Relaxed structures: In2GaAlN4

In In2GaAlN4, one In atom in 8 (site 2 of 2) was replaced by Si, As or Sn. All runs used one cell of 32 atoms, in which the atoms and the lattice relaxed.

As substituting for In (site 2 of 2) in In2GaAlN4 (I-4), 1 in 8, relaxed in PBEsol (VASP):
{"group": "I-4", "cell": {"a": 6.697, "c": 18.536}, "sites": [["Al", "8g", 0.2489, 0.7505, 0.1252], ["As", "2b", 0, 0, 0.5], ["Ga", "4e", 0, 0, 0.2499], ["Ga", "4f", 0, 0.5, 0.001], ["In", "2a", 0, 0, 0], ["In", "2c", 0, 0.5, 0.25], ["In", "2d", 0, 0.5, 0.75], ["In", "8g", 0.2485, 0.249, 0.6246], ["N", "8g", 0.0225, 0.2317, 0.8139], ["N", "8g", 0.0228, 0.7322, 0.064], ["N", "8g", 0.0237, 0.2316, 0.3138], ["N", "8g", 0.0246, 0.7327, 0.5629]]}
